Relaxed structures from a DFT study of Hf on Mg's site in MgF2 (P42/mnm)

They can include metastable forms and reference structures, such as a clean host or a free molecule. Learned potentials proposed many of the starting structures, and made any amorphous part.

A periodic cell (F128HfMg63, charge +2), relaxed in r2SCAN:
192
Lattice="-9.2388 -9.2388 0 9.2388 -9.2388 0 0 -9.2388 12.1788" pbc="T T T"
F -1.347 -15.353 0.002
Mg 0.008 -13.853 0.001
F -3.225 -12.465 0.001
F 1.415 -12.483 0.001
F 3.241 -10.657 0.001
F -6.105 -10.59 0.001
F -1.402 -10.647 0.001
Mg -4.607 -9.233 0.001
Mg 0.001 -9.24 0.001
Mg 4.609 -9.247 0.001
F 6.108 -7.891 0.001
F -7.836 -7.838 0.002
F -3.239 -7.823 0.001
F 1.404 -7.833 0.002
F -6.023 -6.027 0.001
F -1.414 -5.997 0.001
F 3.226 -6.014 0.001
Mg -4.619 -4.62 0.001
Mg -0.006 -4.627 0.001
Mg 4.619 -4.62 0.001
F -3.215 -3.214 0.001
F 1.351 -3.129 0
F -1.402 -1.402 0.001
F -0.901 -17.579 1.541
Mg -2.379 -16.101 1.549
F -3.725 -14.753 1.514
F 0.912 -14.808 1.514
F -5.513 -12.965 1.515
F -0.924 -12.988 1.516
F 3.719 -12.96 1.53
Mg -6.859 -11.616 1.548
Mg -2.308 -11.551 1.518
Mg 2.312 -11.553 1.52
F -3.742 -10.163 1.516
F 0.917 -10.156 1.507
F -8.337 -10.139 1.537
F 5.566 -10.15 1.514
F -5.565 -8.33 1.514
F -0.915 -8.324 1.507
F 3.744 -8.315 1.516
Mg -2.31 -6.926 1.52
Mg 2.31 -6.928 1.518
F -3.718 -5.52 1.53
F 0.926 -5.492 1.515
F -0.91 -3.671 1.514
Mg 2.397 -16.085 1.591
Mg 6.844 -11.633 1.59
F -3.188 -17.093 3.041
F 1.383 -17.098 3.011
F -1.384 -15.293 3.041
F -3.224 -12.465 3.032
F 1.409 -12.48 3.03
F -7.854 -12.424 3.039
F -6.05 -10.624 3.04
F -1.401 -10.644 3.028
F 3.24 -10.649 3.03
F 7.858 -10.621 3.011
Mg 0.001 -9.239 3.011
F -3.238 -7.83 3.03
F 1.403 -7.835 3.028
F -1.407 -5.999 3.03
F 3.226 -6.014 3.032
F 3.229 -15.252 3.107
Mg -4.618 -13.859 3.061
Mg 0.001 -13.86 3.051
Mg 4.62 -13.859 3.075
F 6.011 -12.467 3.105
Mg -4.616 -9.24 3.051
Mg 4.618 -9.239 3.051
Mg 0.001 -4.619 3.051
Mg 0.001 -18.479 3.234
Mg -2.31 -11.552 4.549
F 0.918 -10.156 4.521
F -0.915 -8.323 4.522
Mg 2.312 -6.927 4.549
F 0.92 -19.397 4.641
F -0.919 -17.561 4.641
F 3.688 -17.581 4.563
Mg -2.32 -16.159 4.601
Mg 2.307 -16.174 4.61
F -3.706 -14.771 4.559
F 0.9 -14.793 4.563
F 5.532 -14.77 4.578
F -0.914 -12.959 4.561
F -5.53 -12.947 4.559
F 3.709 -12.949 4.578
F 8.341 -12.925 4.563
Mg -6.917 -11.56 4.6
Mg 2.314 -11.554 4.552
Mg 6.934 -11.545 4.61
F -3.716 -10.154 4.561
F 5.553 -10.138 4.562
F 3.719 -8.325 4.562
Mg -2.312 -6.926 4.552
F 0.916 -5.52 4.561
Mg 0.001 -9.24 6.002
F 1.402 -21.705 6.107
F -1.394 -19.873 6.113
F 3.227 -19.88 6.107
F -3.224 -17.078 6.107
F 1.394 -17.084 6.112
F -6.018 -15.26 6.072
F -1.4 -15.254 6.107
F 3.22 -15.26 6.11
Mg -4.618 -13.859 6.087
Mg 0.001 -13.859 6.09
Mg 4.62 -13.859 6.095
F -3.218 -12.459 6.071
F 1.402 -12.465 6.074
F 6.02 -12.459 6.109
F -1.393 -10.634 6.068
F 3.226 -10.641 6.074
Mg -4.618 -9.24 6.09
Mg 4.62 -9.24 6.09
F -3.225 -7.838 6.074
F 1.395 -7.846 6.068
F -1.4 -6.014 6.074
Mg 0.001 -4.621 6.09
Mg 0 -18.478 6.179
F 0.92 -10.157 7.54
F -0.918 -8.322 7.54
F -0.914 -22.199 7.62
Mg -2.31 -20.791 7.632
Mg 2.314 -20.793 7.629
F -3.717 -19.394 7.62
F -5.551 -17.581 7.619
F 3.718 -17.565 7.619
Mg -6.932 -16.174 7.571
Mg -2.312 -16.165 7.629
Mg 2.311 -16.167 7.632
Mg 6.919 -16.159 7.581
F -8.339 -14.794 7.618
F -3.707 -14.77 7.602
F 0.915 -14.759 7.62
F 5.532 -14.771 7.622
F -5.53 -12.949 7.603
F -0.898 -12.926 7.618
F 3.708 -12.947 7.622
Mg 2.322 -11.56 7.581
Mg -2.305 -11.545 7.571
F -3.686 -10.138 7.618
F 0.917 -19.395 7.659
F -0.916 -17.563 7.66
Mg 0.001 -9.24 8.948
Mg 0.001 -23.1 9.13
F -3.224 -21.705 9.149
Mg -4.617 -18.48 9.13
Mg 4.618 -18.479 9.13
F 6.049 -17.093 9.14
F -6.009 -15.252 9.075
F 3.226 -15.254 9.149
F 7.854 -15.293 9.141
Mg -4.618 -13.859 9.106
Mg 0.001 -13.858 9.13
Mg 4.62 -13.86 9.12
F -3.227 -12.467 9.075
F 1.385 -12.425 9.141
F 3.189 -10.625 9.141
F 1.408 -21.719 9.151
F -1.401 -19.883 9.153
F 3.239 -19.888 9.151
Mg 0.001 -18.479 9.17
F -7.855 -17.099 9.17
F -3.238 -17.07 9.151
F 1.402 -17.075 9.153
F -1.407 -15.239 9.151
F -1.381 -10.621 9.169
F 8.337 -17.578 10.64
Mg -6.842 -16.085 10.59
Mg 6.859 -16.102 10.633
Mg -2.395 -11.633 10.59
Mg 2.379 -11.617 10.633
F 0.902 -10.139 10.644
F 0.912 -24.048 10.667
F -0.924 -22.227 10.666
F 3.72 -22.199 10.651
Mg -2.308 -20.791 10.663
Mg 2.312 -20.792 10.66
F -3.742 -19.403 10.665
F 0.917 -19.394 10.674
F 5.566 -19.389 10.667
F -5.565 -17.569 10.668
F -0.915 -17.563 10.674
F 3.743 -17.555 10.665
Mg -2.31 -16.166 10.661
Mg 2.31 -16.168 10.663
F -3.718 -14.758 10.651
F 5.515 -14.753 10.667
F 0.925 -14.732 10.665
F 3.726 -12.965 10.666
F -0.911 -12.911 10.667
Hf 9.236 -18.476 12.177

A periodic cell (F128HfMg63, atomic moments summing to 1.4 μB), relaxed in r2SCAN:
192
Lattice="-9.2388 -9.2388 0 9.2388 -9.2388 0 0 -9.2388 12.1788" pbc="T T T"
F -1.37 -15.276 0.011
F -3.216 -12.455 -0.001
F 6.014 -12.463 0.006
F -5.976 -10.683 0.001
Hf -9.127 -9.245 0.048
Mg 4.63 -9.238 0.001
Mg -4.613 -4.615 0
Mg -0.005 -4.623 0.005
F -1.397 -1.502 0.079
Mg -2.329 -16.159 1.536
Mg 2.287 -16.192 1.51
F -3.708 -14.764 1.517
F 0.912 -14.772 1.525
F -5.527 -12.951 1.514
F -0.903 -12.947 1.511
F 3.712 -12.949 1.524
Mg -6.95 -11.575 1.532
Mg -2.305 -11.546 1.518
Mg 2.316 -11.547 1.517
F 5.528 -10.159 1.525
F -3.705 -10.141 1.52
F 0.917 -10.147 1.511
F -5.535 -8.324 1.502
F -0.909 -8.324 1.51
F 3.723 -8.326 1.518
Mg -2.312 -6.928 1.518
Mg 2.321 -6.927 1.514
F -3.708 -5.527 1.525
F 0.914 -5.537 1.514
F -0.924 -3.74 1.548
Mg 6.892 -11.6 1.591
F -0.99 -17.614 1.709
F -8.585 -10.488 1.792
F 3.202 -15.277 3.035
Mg -0.001 -13.855 3.041
Mg 4.594 -13.884 3.048
Mg -4.618 -13.849 3.041
F -3.213 -12.456 3.036
F 1.402 -12.459 3.036
F -6.045 -10.627 3.038
F -1.393 -10.636 3.034
F 3.223 -10.639 3.039
Mg -4.63 -9.237 3.036
Mg 0.004 -9.235 3.023
F -3.227 -7.837 3.036
F 1.405 -7.837 3.028
F -1.4 -6.027 3.042
F 3.227 -6.015 3.034
F -3.247 -17.058 3.064
F 1.385 -17.099 3.087
F -1.405 -15.252 3.051
F -7.77 -12.557 3.088
F 5.987 -12.492 3.087
F 7.737 -10.631 3.123
Mg 4.622 -9.242 3.051
Mg 0.009 -4.638 3.054
Mg -0.022 -18.516 3.17
F 0.917 -10.147 4.537
F -0.909 -8.323 4.537
Mg 2.319 -6.924 4.545
F 0.905 -19.416 4.644
F -0.92 -17.563 4.638
F 3.712 -17.565 4.567
Mg -2.312 -16.159 4.578
Mg 2.302 -16.174 4.575
F -3.699 -14.755 4.562
F 0.909 -14.765 4.567
F 5.514 -14.782 4.568
F 3.695 -12.962 4.569
F -5.497 -12.929 4.57
F -0.905 -12.94 4.564
F 8.331 -12.946 4.567
Mg -6.919 -11.56 4.575
Mg 2.313 -11.55 4.559
Mg 6.9 -11.568 4.61
Mg -2.306 -11.542 4.556
F 5.505 -10.16 4.585
F -3.711 -10.146 4.556
F 3.706 -8.327 4.565
Mg -2.314 -6.928 4.559
F 0.902 -5.55 4.577
Mg 0.012 -9.23 6.038
F -1.41 -19.875 6.112
Mg -4.621 -18.471 6.089
Mg -0.004 -18.48 6.14
F -3.224 -17.066 6.097
F 1.399 -17.082 6.107
F 3.215 -15.263 6.091
F -6.002 -15.239 6.057
F -1.396 -15.246 6.096
F 7.833 -15.241 6.073
Mg 0.004 -13.852 6.088
Mg 4.61 -13.867 6.088
Mg -9.235 -13.85 6.084
Mg -4.597 -13.842 6.083
F -7.822 -12.464 6.1
F 1.404 -12.458 6.082
F 6.006 -12.47 6.115
F -3.2 -12.443 6.089
F -6.007 -10.633 6.09
F -1.39 -10.625 6.071
F 3.224 -10.64 6.082
Mg -4.613 -9.234 6.085
F -3.218 -7.835 6.081
F 1.413 -7.833 6.062
F -0.902 -8.304 7.541
F -0.906 -22.165 7.597
Mg -2.316 -20.782 7.624
Mg 2.326 -20.774 7.612
F -3.703 -19.377 7.611
F 0.919 -19.384 7.636
F -5.519 -17.552 7.599
F -0.91 -17.561 7.641
F 3.718 -17.565 7.614
Mg -2.304 -16.157 7.613
Mg 2.314 -16.168 7.616
Mg 6.932 -16.151 7.595
Mg -6.91 -16.142 7.561
F -8.32 -14.752 7.597
F 0.913 -14.767 7.611
F 5.523 -14.773 7.605
F -3.684 -14.743 7.602
F 3.709 -12.957 7.611
F -5.503 -12.922 7.6
F -0.895 -12.933 7.614
Mg 2.32 -11.55 7.6
Mg -2.285 -11.525 7.603
F -3.693 -10.136 7.609
F 0.924 -10.143 7.55
Mg 0.027 -9.194 9.02
Mg -0.001 -23.063 9.111
F -3.216 -21.697 9.138
F 1.406 -21.672 9.122
F -1.395 -19.875 9.142
F 3.242 -19.868 9.138
Mg -4.615 -18.465 9.125
Mg 4.639 -18.467 9.134
F -3.219 -17.064 9.133
F 1.406 -17.076 9.14
F 6.037 -17.067 9.126
F -7.788 -17.036 9.074
F 3.228 -15.259 9.135
F -5.969 -15.209 9.056
F -1.393 -15.247 9.136
F 7.824 -15.205 9.102
Mg 0.013 -13.853 9.133
Mg 4.631 -13.865 9.128
Mg -4.583 -13.821 9.117
F 1.419 -12.463 9.126
F -3.197 -12.434 9.126
F 3.256 -10.652 9.112
F -1.382 -10.611 9.135
Mg 0.006 -18.475 9.15
F 8.432 -17.438 10.477
F 0.993 -10.119 10.463
F 0.957 -23.92 10.601
F 3.722 -22.182 10.645
F -3.704 -19.377 10.648
F -5.528 -17.545 10.645
Mg -6.852 -16.056 10.56
Mg 6.954 -16.144 10.639
F -3.701 -14.754 10.644
F 3.725 -12.962 10.647
Mg 2.353 -11.561 10.64
F -0.912 -22.18 10.656
Mg -2.31 -20.784 10.659
Mg 2.319 -20.783 10.652
F 0.918 -19.385 10.662
F 5.558 -19.38 10.663
F -0.906 -17.561 10.661
F 3.725 -17.564 10.657
Mg -2.307 -16.162 10.654
Mg 2.319 -16.166 10.656
F 0.912 -14.768 10.658
F 5.544 -14.766 10.659
F -0.903 -12.941 10.654
Mg -2.307 -11.555 10.656
F 1.349 -26.066 11.989
Mg -4.612 -23.093 12.176
Mg 0.02 -23.095 12.165
F 1.411 -21.691 12.176
F -1.397 -19.872 12.176
F 3.232 -19.875 12.174
Mg -4.617 -18.477 12.17
Mg 0.005 -18.474 12.176
F -3.22 -17.074 12.171
F 1.41 -17.079 12.174
F 6.049 -17.084 12.167
F -1.403 -15.254 12.175
F 3.231 -15.257 12.173
F -5.992 -15.244 12.174
F 1.398 -12.461 12.151

A periodic cell (F128HfMg63, charge -1, atomic moments summing to 0.7 μB), relaxed in r2SCAN:
192
Lattice="-9.2388 -9.2388 0 9.2388 -9.2388 0 0 -9.2388 12.1788" pbc="T T T"
F 3.216 -15.261 0.002
Mg -4.544 -13.9 0.007
Mg -0.105 -13.904 0.003
F 1.367 -12.463 0.001
F -3.301 -12.363 0.003
F -6.031 -10.656 -0.001
F 3.218 -10.638 0.001
Mg -4.657 -9.214 -0.001
Mg -0.001 -9.239 0
Mg 4.633 -9.238 0
F -3.209 -7.854 0.001
F 1.399 -7.838 0.002
F 6.046 -7.825 0.007
F -1.402 -6.033 0.002
Mg -4.643 -4.644 0
Mg -0.008 -4.632 0.001
F 1.396 -3.235 0.001
F -1.385 -1.442 0.002
F -2.036 -14.591 0.072
Mg 2.216 -16.283 1.459
Mg -2.314 -16.065 1.495
F 0.869 -14.735 1.545
F -5.534 -12.955 1.524
F 3.709 -12.943 1.521
Mg -6.916 -11.573 1.524
Mg 2.295 -11.566 1.51
Mg 6.931 -11.562 1.522
Mg -2.325 -11.533 1.52
F -8.365 -10.194 1.532
F 0.905 -10.152 1.521
F -3.72 -10.147 1.531
F 5.54 -10.149 1.524
F -0.911 -8.329 1.52
F 3.712 -8.323 1.516
Mg -2.323 -6.942 1.526
Mg 2.317 -6.921 1.523
F -3.705 -5.536 1.524
F 0.903 -5.535 1.526
F -0.914 -3.73 1.529
F -3.885 -14.863 1.63
F -0.869 -12.849 1.576
F -5.464 -8.314 1.576
F -1.034 -17.645 1.768
F 3.185 -15.277 3.028
F -1.424 -15.212 3.049
Mg 4.589 -13.89 3.027
F -3.239 -12.47 3.043
F 6.003 -12.478 3.046
F 3.224 -10.634 3.034
Mg -0.008 -9.245 3.031
Mg 4.626 -9.23 3.035
F 1.393 -7.851 3.037
F -1.403 -6.027 3.049
Mg -0.008 -4.631 3.05
Mg 0.001 -18.524 3.139
F -3.246 -17.051 3.053
Mg -4.669 -13.856 3.076
Mg 0.009 -13.834 3.051
F -7.844 -12.466 3.056
F 1.416 -12.451 3.061
F 7.856 -10.704 3.08
F -6.036 -10.643 3.059
F -1.427 -10.619 3.059
Mg -4.615 -9.241 3.058
F -3.199 -7.855 3.067
F 3.155 -6.002 3.081
F 1.387 -17.136 3.168
F 0.909 -10.159 4.547
F 0.897 -19.431 4.629
F -0.937 -17.589 4.622
F 3.725 -17.571 4.593
Mg -2.322 -16.169 4.554
Mg 2.318 -16.167 4.566
F -3.73 -14.769 4.587
F 0.905 -14.769 4.575
F 5.518 -14.784 4.559
F 3.71 -12.961 4.563
F 8.319 -12.967 4.579
F -5.545 -12.946 4.595
F -0.913 -12.941 4.578
Mg -6.933 -11.558 4.585
Mg -2.324 -11.563 4.559
Mg 6.911 -11.574 4.573
Mg 2.324 -11.548 4.558
F -3.723 -10.166 4.581
F 5.53 -10.153 4.56
F -0.909 -8.329 4.554
F 3.699 -8.338 4.562
Mg -2.31 -6.932 4.575
Mg 2.287 -6.947 4.572
F 0.891 -5.541 4.577
F 1.4 -21.704 6.105
F -1.412 -19.892 6.1
Mg -0.013 -18.484 6.122
Mg 4.624 -18.481 6.104
F -3.225 -17.079 6.088
F 1.395 -17.09 6.099
F 6.018 -17.081 6.095
F -6.033 -15.265 6.085
F -1.411 -15.261 6.082
F 3.214 -15.265 6.096
F 7.831 -15.262 6.1
Mg -4.634 -13.874 6.106
Mg -0.001 -13.869 6.083
Mg 4.617 -13.876 6.077
Mg 9.234 -13.864 6.096
F -3.238 -12.475 6.082
F 1.41 -12.478 6.075
F 6.008 -12.472 6.092
F -1.415 -10.659 6.078
F 3.23 -10.651 6.079
F -6.015 -10.643 6.1
Mg -0.011 -9.255 6.051
Mg 4.622 -9.242 6.076
F 1.391 -7.856 6.079
F 0.91 -10.204 7.535
F -0.918 -22.186 7.607
Mg -2.322 -20.8 7.619
Mg 2.32 -20.78 7.622
F -3.719 -19.402 7.598
F 0.908 -19.389 7.627
F -5.518 -17.575 7.586
F -0.91 -17.566 7.625
F 3.701 -17.578 7.618
Mg -6.927 -16.17 7.612
Mg -2.313 -16.168 7.607
Mg 2.296 -16.185 7.61
Mg 6.929 -16.177 7.633
F -8.332 -14.764 7.601
F -3.725 -14.782 7.62
F 0.897 -14.784 7.605
F 5.527 -14.769 7.596
F -5.538 -12.959 7.62
F -0.922 -12.98 7.596
F 3.707 -12.957 7.593
Mg -2.333 -11.588 7.601
Mg 2.319 -11.571 7.594
F -3.707 -10.157 7.621
F -0.935 -8.365 7.552
F -7.862 -17.139 9.006
Mg 0.011 -9.315 9.023
Mg 0.016 -23.076 9.13
F -3.238 -21.705 9.134
F 1.404 -21.676 9.117
F -1.419 -19.865 9.125
F 3.225 -19.871 9.147
Mg -4.615 -18.479 9.121
Mg -0.007 -18.482 9.147
Mg 4.63 -18.467 9.146
F -3.2 -17.093 9.113
F 1.396 -17.088 9.142
F 5.987 -17.042 9.131
F -6.051 -15.284 9.147
F -1.404 -15.266 9.133
F 3.178 -15.252 9.108
F 7.842 -15.237 9.146
Mg -0.008 -13.871 9.129
Mg 4.593 -13.868 9.114
F -3.242 -12.482 9.133
F 1.402 -12.476 9.121
F -1.368 -10.742 9.08
F 3.209 -10.65 9.12
Mg -4.653 -13.892 9.154
F 8.162 -17.75 10.38
F 0.906 -23.947 10.632
F -0.898 -22.125 10.615
F -3.72 -19.386 10.647
F -5.462 -17.552 10.602
F 5.415 -14.841 10.573
F 0.879 -10.219 10.635
F 3.705 -22.183 10.658
Mg -2.329 -20.775 10.66
Mg 2.295 -20.804 10.669
F 0.907 -19.388 10.659
F 5.544 -19.387 10.656
F -0.909 -17.565 10.658
F 3.712 -17.564 10.667
Mg -7.021 -16.282 10.716
Mg -2.323 -16.18 10.656
Mg 2.315 -16.163 10.658
Mg 6.962 -16.091 10.707
F -3.706 -14.777 10.656
F 0.904 -14.775 10.653
F -0.914 -12.973 10.653
F 3.713 -12.967 10.659
Mg -2.303 -11.561 10.651
Mg 2.331 -11.585 10.654
F -0.638 -25.492 12.083
Hf 0.148 -27.344 12.16
F -1.411 -19.859 12.176
F 3.208 -15.248 12.176
F -3.229 -12.473 12.177

A periodic cell (F128HfMg63, charge +1, atomic moments summing to 0.8 μB), relaxed in r2SCAN:
192
Lattice="-9.2388 -9.2388 0 9.2388 -9.2388 0 0 -9.2388 12.1788" pbc="T T T"
F -1.363 -15.317 0
Mg 0.003 -13.857 -0.001
F -3.223 -12.463 0
F 1.411 -12.476 -0.001
F 3.235 -10.651 0
F 7.808 -10.666 -0.001
F -6.075 -10.601 -0.001
F -1.401 -10.642 -0.001
Mg -4.615 -9.235 0
Mg 0 -9.239 0
Mg 4.615 -9.243 0
F 6.075 -7.877 0
F -7.808 -7.811 -0.001
F -3.235 -7.826 -0.001
F 1.401 -7.836 0
F -6.018 -6.019 -0.001
F -1.411 -6.002 0
F 3.223 -6.015 -0.001
Mg -4.619 -4.619 0
Mg -0.003 -4.62 0
Mg 4.619 -4.62 -0.001
F -3.221 -3.22 0
F 1.363 -3.161 -0.001
Hf -0.001 -0.001 0.001
Mg -2.333 -16.147 1.542
F -3.711 -14.767 1.513
F 0.914 -14.79 1.519
F -0.915 -12.968 1.517
F 3.715 -12.956 1.527
F -5.527 -12.95 1.514
Mg -6.905 -11.57 1.542
Mg -2.31 -11.55 1.516
Mg 2.312 -11.552 1.52
F -3.727 -10.154 1.517
F 0.915 -10.154 1.508
F 5.548 -10.153 1.52
F -5.548 -8.325 1.52
F -0.915 -8.324 1.508
F 3.727 -8.323 1.517
Mg -2.312 -6.925 1.52
Mg 2.31 -6.926 1.516
F -3.716 -5.522 1.527
F 0.916 -5.508 1.516
F -0.914 -3.688 1.52
Mg 2.373 -16.107 1.579
Mg 6.866 -11.61 1.58
F -0.898 -17.583 1.685
F -8.342 -10.135 1.684
Mg -4.619 -13.858 3.045
Mg -0.001 -13.86 3.049
F -3.222 -12.461 3.032
F 1.407 -12.473 3.033
F -1.4 -10.64 3.028
F 3.232 -10.646 3.033
Mg -4.618 -9.24 3.05
Mg 0 -9.238 3.014
Mg 4.618 -9.238 3.049
F -3.232 -7.832 3.033
F 1.401 -7.836 3.028
F -1.406 -6.005 3.033
F 3.223 -6.016 3.032
Mg 0.001 -4.618 3.05
F -3.215 -17.08 3.052
F 1.404 -17.074 3.052
F -1.398 -15.265 3.052
F 3.231 -15.247 3.09
Mg 4.619 -13.859 3.066
F -7.84 -12.452 3.052
F 6.007 -12.47 3.09
F -6.024 -10.637 3.053
F 7.833 -10.644 3.054
Mg -0.001 -18.479 3.213
Mg -2.311 -11.55 4.549
F 0.916 -10.154 4.523
F -0.915 -8.322 4.524
Mg 2.312 -6.926 4.549
F 3.7 -17.573 4.568
Mg -2.32 -16.159 4.589
Mg 2.309 -16.169 4.601
F -3.71 -14.767 4.56
F 0.906 -14.778 4.568
F 5.529 -14.769 4.576
F -0.91 -12.95 4.562
F -5.527 -12.949 4.56
F 3.709 -12.949 4.576
F 8.334 -12.938 4.568
Mg -6.919 -11.558 4.589
Mg 2.313 -11.553 4.555
Mg 6.929 -11.548 4.602
F -3.709 -10.149 4.563
F 5.538 -10.144 4.568
F 3.711 -8.328 4.563
Mg -2.313 -6.925 4.555
F 0.911 -5.527 4.563
F 0.918 -19.397 4.651
F -0.92 -17.561 4.651
Mg 0.001 -9.238 6.011
F -1.399 -19.875 6.114
F -3.227 -17.074 6.103
F 1.396 -17.081 6.113
F -6.018 -15.257 6.072
F -1.404 -15.251 6.102
F 3.219 -15.258 6.107
F 7.834 -15.25 6.075
Mg -4.619 -13.858 6.082
Mg 0 -13.858 6.089
Mg 4.618 -13.859 6.095
F -7.834 -12.467 6.103
F -3.219 -12.459 6.071
F 1.404 -12.466 6.076
F 6.018 -12.46 6.106
F -6.011 -10.643 6.103
F -1.397 -10.636 6.065
F 3.227 -10.643 6.075
Mg -4.619 -9.239 6.089
Mg 4.62 -9.239 6.089
F -3.227 -7.834 6.075
F 1.398 -7.841 6.064
Mg 0 -4.619 6.089
Mg -0.001 -18.478 6.167
F 0.92 -10.156 7.527
F -0.918 -8.319 7.527
F -0.911 -22.19 7.615
Mg -2.312 -20.791 7.629
Mg 2.313 -20.791 7.623
F -3.711 -19.389 7.615
F -5.538 -17.572 7.61
F 3.709 -17.568 7.615
Mg -6.929 -16.168 7.576
Mg -2.313 -16.164 7.623
Mg 2.311 -16.166 7.628
Mg 6.919 -16.158 7.589
F -8.334 -14.779 7.61
F -3.709 -14.768 7.602
F 0.91 -14.767 7.616
F 5.527 -14.767 7.618
F -5.529 -12.948 7.602
F -0.905 -12.938 7.61
F 3.71 -12.95 7.618
Mg 2.32 -11.558 7.589
Mg -2.309 -11.547 7.577
F -3.7 -10.144 7.61
F 0.915 -19.394 7.654
F -0.916 -17.563 7.655
Mg 0.001 -9.238 8.964
Mg -0.001 -23.098 9.128
F -3.223 -21.701 9.146
F 1.407 -21.712 9.145
F -1.401 -19.88 9.15
F 3.232 -19.885 9.145
Mg -4.618 -18.479 9.129
Mg 4.618 -18.477 9.128
F -7.833 -17.072 9.125
F -3.232 -17.07 9.145
F 1.4 -17.076 9.15
F 6.024 -17.08 9.125
F 3.222 -15.255 9.146
F 7.84 -15.265 9.126
F -6.007 -15.246 9.088
F -1.407 -15.244 9.145
Mg -4.619 -13.857 9.113
Mg 0.001 -13.857 9.129
Mg 4.619 -13.858 9.133
F -3.231 -12.469 9.088
F 1.398 -12.451 9.126
F -1.404 -10.643 9.126
F 3.215 -10.637 9.126
Mg 0 -18.479 9.164
F 8.342 -17.581 10.493
F 0.898 -10.133 10.493
Mg -6.865 -16.105 10.598
Mg 6.905 -16.147 10.636
Mg -2.373 -11.61 10.599
Mg 2.333 -11.569 10.636
F 0.914 -24.029 10.658
F -0.916 -22.208 10.661
F 3.716 -22.194 10.651
Mg -2.311 -20.79 10.662
Mg 2.312 -20.791 10.659
F -3.727 -19.394 10.661
F 0.915 -19.393 10.67
F 5.548 -19.391 10.658
F -5.548 -17.564 10.658
F -0.915 -17.563 10.67
F 3.727 -17.562 10.661
Mg -2.312 -16.164 10.659
Mg 2.31 -16.166 10.662
F -3.715 -14.761 10.651
F 5.527 -14.767 10.664
F 0.915 -14.748 10.661
F -0.914 -12.926 10.659
F 3.711 -12.949 10.665

A periodic cell (F52HfMg25, charge -1, atomic moments summing to 0.7 μB), relaxed in r2SCAN:
78
Lattice="9.2388 0 -3.0447 0 4.6194 -9.1341 4.6194 9.2388 0" pbc="T T T"
Mg 6.772 6.953 -10.665
F 10.152 8.292 -10.66
F 10.145 12.944 -10.655
F 8.336 10.113 -10.642
Mg 11.472 11.473 -10.648
F 8.331 5.66 -10.48
F 3.225 7.808 -9.161
F 12.43 12.447 -9.183
Mg 4.582 4.589 -9.132
Mg 9.25 4.598 -9.109
F 1.445 5.994 -9.077
F 5.956 6.012 -9.117
F 10.67 5.986 -9.136
F 7.804 7.827 -9.117
Mg 9.217 9.177 -9.129
Mg 4.567 9.294 -9.116
F 10.588 10.608 -9.126
F 5.973 10.692 -9.096
F 7.885 12.372 -9.111
F 12.92 10.147 -7.714
F 0.938 3.725 -7.575
F 5.53 3.689 -7.639
F 3.72 5.499 -7.587
F 8.32 5.516 -7.614
Mg 2.355 6.924 -7.599
Mg 6.91 6.913 -7.621
F 5.51 8.324 -7.621
F 10.155 8.27 -7.633
F 3.64 10.082 -7.572
F 8.319 10.103 -7.613
Mg 6.933 11.536 -7.61
Mg 11.53 11.529 -7.629
F 7.817 3.243 -6.169
F 3.246 3.195 -6.107
Mg 4.67 4.577 -6.083
Mg 9.225 4.586 -6.098
F 6.017 6.02 -6.094
F 10.613 5.963 -6.137
F 3.246 7.797 -6.084
F 7.819 7.822 -6.111
Mg 4.641 9.206 -6.088
Mg 9.252 9.188 -6.106
F 6.019 10.624 -6.112
F 10.643 10.593 -6.116
Mg 7.148 2.148 -4.604
Mg 2.342 2.296 -4.6
F 0.898 3.671 -4.584
F 5.618 3.665 -4.634
F 10.14 3.705 -4.56
F 3.748 5.452 -4.569
F 8.317 5.506 -4.581
Mg 2.344 6.852 -4.583
Mg 6.934 6.935 -4.556
Mg 11.508 6.852 -4.621
F 10.079 8.22 -4.601
F 5.52 8.317 -4.564
F 8.342 10.118 -4.624
F 6.934 0.575 -3.278
Hf 8.978 0.146 -3.22
F 1.479 1.348 -3.147
F 3.118 3.273 -3.065
F 6.031 5.996 -3.054
F 10.588 5.963 -3.051
F 3.224 7.736 -3.101
Mg 4.537 9.311 -3.065
F 7.718 3.265 -2.995
Mg 4.7 4.468 -3.046
Mg 9.189 4.57 -3.048
F 12.496 7.565 -3.049
F 7.879 7.818 -3.046
Mg 9.289 9.333 -3.041
F 5.262 1.958 -2.713
Mg 2.274 2.27 -1.568
F 3.667 5.461 -1.567
Mg 6.96 6.887 -1.526
F 5.629 8.308 -1.49
F 3.529 0.752 -1.445
F 5.641 3.931 -1.381
